Relaxed structures: LaHF

In LaHF at 12 GPa, every La atom was replaced by Y or Er. Each began in the structure of LaHF, and the atoms and the lattice relaxed at 12 GPa within its symmetry.

ErHF (F-43m), at 12 GPa, spin-polarized, relaxed in PBE:
{"group": "F-43m", "cell": {"a": 5.262}, "sites": [["Er", "4a", 0, 0, 0], ["F", "4d", 0.25, 0.25, 0.75], ["H", "4c", 0.25, 0.25, 0.25]]}
